Trigonal In3GaS6 from first principles

In3GaS6 was derived from In2S3 (R-3c) by replacing 25% of the In by Ga in an ordered pattern.

Structure relaxed by PBE in our DFT code. Also run on that structure: the hybrid HSE06@PBE (GPAW). Relaxed separately: the machine-learned potential PET-OMat-S.

Computing times, on virtual CPUs of a shared Intel Xeon (Granite Rapids) server
Method | k-points | One run
PBE (our DFT code) | 5×5×5 | 72 s on 1 CPU
HSE06@PBE (GPAW) | 3×3×3 | not given
PET-OMat-S | n/a | under 1 s on 1 CPU
One run is the wall time to compute the 10-atom cell from scratch, at fixed geometry with those k-points, plus any analysis of its bands, orbitals and charges, which differs between methods.

The HSE06@PBE k-mesh misses a band edge, which was reached by a step of 0.09 eV along the PBE bands. The formation energy's elemental references include the S8 molecule.

Property | PBE | HSE06@PBE | PET-OMat-S
Band gap (eV) | 0.19 | 1.01 | n/a
Formation energy (eV/atom) | −0.516 | n/a | −0.504
Volume per atom (Å³) | 21.83 | n/a | 21.84
Bulk modulus (GPa) | 73 | n/a | 72
Shear modulus (GPa) | 23 | n/a | 22
Debye temperature from elasticity (K) | 266 | n/a | 265

At 0 K, PBE finds no imaginary vibration at the zone centre. Its PBE energy of mixing from In2S3 and Ga2S3 in the R-3c structure is +11 meV/atom.

The crystal is trigonal (R3). Its primitive cell in fractional coordinates:
a, b, c = 6.983, 6.983, 6.983 Å; α, β, γ = 55.96°, 55.96°, 55.96°
S 0.544 0.2492 0.9642
S 0.2492 0.9642 0.544
S 0.9642 0.544 0.2492
S 0.4525 0.7278 0.0664
S 0.0664 0.4525 0.7278
S 0.7278 0.0664 0.4525
Ga 0.3519 0.3519 0.3519
In 0.1413 0.1413 0.1413
In 0.646 0.646 0.646
In 0.8567 0.8567 0.8567

In has 6 S at 2.57 to 2.77 Å; Ga has 6 S at 2.45 to 2.58 Å.